Relaxed structures: CdAlGaS2Te2

In CdAlGaS2Te2, every Ga atom was replaced by Sc or In. Each began in the structure of CdAlGaS2Te2, and the atoms and the lattice relaxed within its symmetry.

CdAlGaS2Te2 (C2), relaxed in r2SCAN (VASP):
{"group": "C2", "cell": {"a": 8.25, "b": 10.823, "c": 5.858, "beta": 132.1}, "sites": [["Al", "2b", 0, 0.2655, 0.5], ["Cd", "2a", 0, 0.9872, 0], ["Ga", "2a", 0, 0.4904, 0], ["S", "4c", 0.2071, 0.3649, 0.9586], ["Te", "4c", 0.2201, 0.6385, 0.4752]]}

CdAlGaS2Te2 (C2), relaxed in PBEsol (GPAW):
{"group": "C2", "cell": {"a": 8.14, "b": 10.736, "c": 5.797, "beta": 132.3}, "sites": [["Al", "2b", 0, 0.2649, 0.5], ["Cd", "2a", 0, 0.9868, 0], ["Ga", "2a", 0, 0.4922, 0], ["S", "4c", 0.2167, 0.3622, 0.9718], ["Te", "4c", 0.2156, 0.6409, 0.4805]]}

CdScAlS2Te2 (C2), relaxed in PBEsol (GPAW):
{"group": "C2", "cell": {"a": 8.52, "b": 10.797, "c": 5.952, "beta": 133.09}, "sites": [["Al", "2b", 0, 0.2392, 0.5], ["Cd", "2a", 0, 0.0013, 0], ["S", "4c", 0.2242, 0.1338, 0.9512], ["Sc", "2a", 0, 0.5299, 0], ["Te", "4c", 0.2449, 0.856, 0.5269]]}

CdAlInS2Te2 (C2), relaxed in PBEsol (GPAW):
{"group": "C2", "cell": {"a": 8.286, "b": 10.9, "c": 5.966, "beta": 132.52}, "sites": [["Al", "2b", 0, 0.2639, 0.5], ["Cd", "2a", 0, 0.9866, 0], ["In", "2a", 0, 0.4936, 0], ["S", "4c", 0.2248, 0.3576, 0.9621], ["Te", "4c", 0.2279, 0.6454, 0.5037]]}

CdAlInS2Te2 (C2), held on the lattice of CdAlGaS2Te2, relaxed in r2SCAN (VASP):
{"group": "C2", "cell": {"a": 8.25, "b": 10.823, "c": 5.859, "beta": 132.1}, "sites": [["Al", "2b", 0, 0.2636, 0.5], ["Cd", "2a", 0, 0.9844, 0], ["In", "2a", 0, 0.4946, 0], ["S", "4c", 0.2228, 0.3568, 0.9622], ["Te", "4c", 0.2291, 0.647, 0.5054]]}

CdAlInS2Te2 (C2), held on the lattice of CdAlGaS2Te2, relaxed in PBEsol (GPAW):
{"group": "C2", "cell": {"a": 8.139, "b": 10.737, "c": 5.797, "beta": 132.3}, "sites": [["Al", "2b", 0, 0.2627, 0.5], ["Cd", "2a", 0, 0.9854, 0], ["In", "2a", 0, 0.4947, 0], ["S", "4c", 0.2309, 0.3546, 0.9752], ["Te", "4c", 0.2231, 0.649, 0.5075]]}
